Relaxed structures: IrPtSi

Films of IrPtSi with (110) faces were cut to different thicknesses. Each has the bulk's composition, and bare surfaces. The in-plane lattice was held at the bulk's, and all atoms relaxed.

IrPtSi (F-43m), relaxed in r2SCAN:
{"group": "F-43m", "cell": {"a": 5.637}, "sites": [["Ir", "4a", 0, 0, 0], ["Pt", "4b", 0, 0, 0.5], ["Si", "4c", 0.25, 0.25, 0.25]]}

The (110) surface of IrPtSi (F-43m), 6.0 Å film, relaxed in r2SCAN:
9
Lattice="5.6373 0 0 0 3.9862 0 0 0 16.9753" pbc="T T F"
Si 4.224 0 6.494
Pt 5.627 1.993 6.525
Ir 2.806 1.993 6.569
Ir 0.035 0 8.488
Pt 2.847 0 8.488
Si 1.4 1.993 8.488
Ir 2.806 1.993 10.406
Si 4.224 0 10.481
Pt 5.627 1.993 10.451

The (110) surface of IrPtSi (F-43m), 6.0 Å film, relaxed in PBEsol:
9
Lattice="5.622 0 0 0 3.9753 0 0 0 16.9753" pbc="T T F"
Si 4.212 0 6.489
Pt 5.615 1.988 6.529
Ir 2.797 1.988 6.574
Ir 0.03 0 8.488
Pt 2.841 0 8.488
Si 1.395 1.988 8.488
Ir 2.797 1.988 10.401
Pt 5.615 1.988 10.446
Si 4.212 0 10.486

The (110) surface of IrPtSi (F-43m), 8.0 Å film, relaxed in r2SCAN:
12
Lattice="5.6373 0 0 0 3.9862 0 0 0 18.963" pbc="T T F"
Si 4.198 0 6.499
Pt 5.633 1.993 6.523
Ir 2.804 1.993 6.561
Ir 0.017 0 8.482
Pt 2.838 0 8.516
Si 1.422 1.993 8.487
Pt 0.019 1.993 10.447
Si 4.241 0 10.476
Ir 2.836 1.993 10.481
Pt 2.814 0 12.44
Ir 5.622 0 12.402
Si 1.379 1.993 12.464

The (110) surface of IrPtSi (F-43m), 8.0 Å film, relaxed in PBEsol:
12
Lattice="5.622 0 0 0 3.9753 0 0 0 18.963" pbc="T T F"
Si 4.187 0 6.493
Pt 5.621 1.988 6.53
Ir 2.794 1.988 6.569
Ir 0.015 0 8.481
Pt 2.831 0 8.516
Si 1.417 1.988 8.494
Pt 0.02 1.988 10.447
Si 4.228 0 10.469
Ir 2.826 1.988 10.482
Pt 2.81 0 12.433
Ir 5.605 0 12.394
Si 1.376 1.988 12.47

The (110) surface of IrPtSi (F-43m), 9.9 Å film, relaxed in r2SCAN:
15
Lattice="5.6373 0 0 0 3.9862 0 0 0 20.9507" pbc="T T F"
Si 4.195 0 6.502
Pt 5.621 1.993 6.524
Ir 2.802 1.993 6.557
Ir 0.015 0 8.488
Pt 2.834 0 8.513
Si 1.416 1.993 8.486
Si 4.251 0 10.475
Pt 0.02 1.993 10.475
Ir 2.834 1.993 10.475
Pt 2.834 0 12.438
Ir 0.015 0 12.463
Si 1.416 1.993 12.465
Si 4.195 0 14.449
Ir 2.802 1.993 14.394
Pt 5.621 1.993 14.426

The (110) surface of IrPtSi (F-43m), 9.9 Å film, relaxed in PBEsol:
15
Lattice="5.622 0 0 0 3.9753 0 0 0 20.9507" pbc="T T F"
Si 4.185 0 6.5
Pt 5.609 1.988 6.535
Ir 2.794 1.988 6.568
Ir 0.013 0 8.49
Pt 2.827 0 8.516
Si 1.411 1.988 8.495
Si 4.239 0 10.475
Pt 0.018 1.988 10.475
Ir 2.825 1.988 10.475
Pt 2.827 0 12.435
Ir 0.013 0 12.46
Si 1.411 1.988 12.456
Ir 2.794 1.988 14.383
Pt 5.609 1.988 14.416
Si 4.185 0 14.451

The (110) surface of IrPtSi (F-43m), 11.9 Å film, relaxed in r2SCAN:
18
Lattice="5.6373 0 0 0 3.9862 0 0 0 22.9384" pbc="T T F"
Si 4.192 0 6.506
Ir 2.79 1.993 6.549
Pt 5.624 1.993 6.507
Ir 0.014 0 8.486
Pt 2.83 0 8.514
Si 1.411 1.993 8.486
Si 4.249 0 10.477
Pt 0.017 1.993 10.475
Ir 2.832 1.993 10.478
Ir 0.013 0 12.46
Pt 2.835 0 12.463
Si 1.43 1.993 12.462
Pt 0.012 1.993 14.424
Si 4.229 0 14.452
Ir 2.833 1.993 14.453
Pt 2.805 0 16.431
Ir 5.609 0 16.39
Si 1.374 1.993 16.432

The (110) surface of IrPtSi (F-43m), 11.9 Å film, relaxed in PBEsol:
18
Lattice="5.622 0 0 0 3.9753 0 0 0 22.9384" pbc="T T F"
Si 4.182 0 6.506
Pt 5.613 1.988 6.521
Ir 2.782 1.988 6.562
Ir 0.011 0 8.49
Pt 2.824 0 8.52
Si 1.406 1.988 8.498
Si 4.236 0 10.479
Pt 0.016 1.988 10.478
Ir 2.823 1.988 10.481
Ir 0.012 0 12.457
Pt 2.827 0 12.461
Si 1.425 1.988 12.46
Si 4.217 0 14.441
Pt 0.013 1.988 14.419
Ir 2.822 1.988 14.448
Pt 2.802 0 16.417
Ir 5.593 0 16.376
Si 1.371 1.988 16.432
